Triclinic LiAgHgSiSe3Te from first principles

This crystal was derived from Ag2HgSiSe3Te (Cm) by replacing 50% of the Ag by Li in an ordered pattern.

Our DFT code relaxed the cell in r2SCAN, with our DFT code's soft PAW datasets, plane waves to 500 eV, Gaussian smearing of 0.1 eV. A copy was also relaxed with the hybrid HSE06 (our DFT code) and PBEsol (our DFT code).

Computing times, on virtual CPUs of a shared AMD EPYC server
Method | k-points | One run
r2SCAN (our DFT code) | 7×7×7 | 3 min on 2 CPUs
PBEsol (our DFT code) | 7×7×7 | 4.3 min on 1 CPU
r2SCAN+rVV10 (VASP) | 7×7×7 | not given
HSE06 (our DFT code) | 3×3×3 | 1.8 min on 1 CPU
One run is the wall time to compute the 8-atom cell from scratch, at fixed geometry with those k-points, plus any analysis of its bands, orbitals and charges, which differs between methods. Semilocal runs correct the energies, forces and stresses of HSE06 (our DFT code) for a coarse k-mesh, and a single run's time leaves them out.

Spin-orbit coupling is left out of the properties listed below, though the crystal holds Hg and Te. The HSE06 k-mesh is coarse, which can put its gap about 0.05 eV off.

Property | r2SCAN | HSE06 | PBEsol
Band gap (eV) | 0.79 | 1.33 | 0.48
Formation energy (eV/atom) | −0.516 | −0.543 | −0.413
Volume per atom (Å³) | 26.32 | 26.38 | 25.52
Bulk modulus (GPa) | n/a | n/a | 40
Harmonic-mean electron mass (m_e) | 0.158 | 0.166 | 0.119
Harmonic-mean hole mass (m_e) | 0.86 | 0.82 | 0.76

In r2SCAN the gap is indirect; the valence edge is mainly Te p and Se p. TM in the program VASP has no result, as its relaxation didn't settle in 14 steps.

At 0 K, r2SCAN finds no imaginary vibration at the zone centre.

The crystal is triclinic (P1). Its primitive cell in JSON:
{"lattice_angstrom": [[-5.9252, -0.0065, 0.0225], [-0.0997, 5.9267, -0.0161], [2.9556, -2.866, -5.9981]], "species": ["Si", "Se", "Se", "Se", "Li", "Ag", "Te", "Hg"], "fractional": [[0.9709, 0.976, 0.4738], [0.8676, 0.8827, 0.7082], [0.0812, 0.6509, 0.2426], [0.6578, 0.1068, 0.2477], [0.789, 0.2309, 0.0074], [0.2429, 0.7703, 0.9951], [0.3455, 0.3245, 0.7473], [0.4815, 0.4943, 0.4951]]}